Relaxed structures: HfTiS4

Films of HfTiS4 were cut with (001) or (100) faces. Each has the bulk's composition, and bare surfaces. Indices refer to the conventional cell of the ordered crystal (P21). The in-plane lattice was held at the bulk's, and all atoms relaxed.

The (001) surface of HfTiS4 (P21), 12.2 Å film, relaxed in HSE06 (VASP):
24
Lattice="5.9428 0 0 0 6.1649 0 0 0 24.5735" pbc="T T F"
S 5.421 3.586 6.535
Hf 1.573 2.996 7.37
S 3.423 1.482 7.733
S 2.898 4.888 7.82
Ti 4.585 3.363 8.9
S 0.801 2.393 9.475
S 5.941 5.426 9.548
Ti 2.143 0.289 9.615
S 3.994 1.656 10.682
S 3.276 4.493 10.727
S 1.503 0.585 12.002
Hf 5.143 5.833 11.965
Hf 2.639 2.751 12.608
S 0.336 3.668 12.571
S 4.506 1.411 13.847
S 3.788 4.738 13.892
S 1.841 2.343 15.025
Ti 5.639 3.372 14.958
S 1.038 5.475 15.098
Ti 3.197 0.281 15.674
S 4.884 1.805 16.753
S 4.359 4.564 16.84
Hf 0.267 6.078 17.204
S 2.362 0.504 18.039

The (001) surface of HfTiS4 (P21), 12.2 Å film, relaxed in PBEsol (VASP):
24
Lattice="5.8605 0 0 0 6.1317 0 0 0 24.5735" pbc="T T F"
S 5.349 3.565 6.559
Hf 1.597 2.925 7.359
S 3.441 1.422 7.772
S 2.84 4.853 7.842
Ti 4.56 3.354 8.911
S 0.839 2.418 9.503
S 0.002 5.418 9.543
Ti 2.121 0.3 9.643
S 3.998 1.671 10.694
S 3.207 4.462 10.724
S 1.482 0.591 12.031
Hf 5.043 5.81 11.968
S 0.332 3.657 12.542
Hf 2.631 2.744 12.606
S 4.468 1.396 13.85
S 3.677 4.737 13.88
Ti 5.553 3.366 14.931
S 1.812 2.352 15.031
S 0.975 5.484 15.07
Ti 3.114 0.288 15.663
S 4.835 1.788 16.732
S 4.234 4.488 16.802
Hf 0.216 5.991 17.214
S 2.325 0.5 18.014

The (001) surface of HfTiS4 (P21), 12.2 Å film, relaxed in r2SCAN (VASP):
24
Lattice="5.9867 0 0 0 6.1887 0 0 0 24.5735" pbc="T T F"
S 5.47 3.606 6.505
Hf 1.583 2.998 7.341
S 3.44 1.487 7.7
S 2.892 4.899 7.801
Ti 4.613 3.371 8.872
S 0.796 2.406 9.45
S 5.98 5.452 9.533
Ti 2.138 0.288 9.615
S 4.025 1.654 10.681
S 3.297 4.51 10.732
S 1.486 0.609 12.014
Hf 5.174 5.852 11.962
Hf 2.665 2.758 12.612
S 0.367 3.703 12.56
S 4.542 1.416 13.842
S 3.815 4.749 13.892
S 1.86 2.357 15.041
Ti 5.702 3.383 14.959
S 1.057 5.501 15.123
Ti 3.227 0.276 15.702
S 4.948 1.805 16.773
S 4.4 4.581 16.873
Hf 0.27 6.093 17.232
S 2.37 0.512 18.068
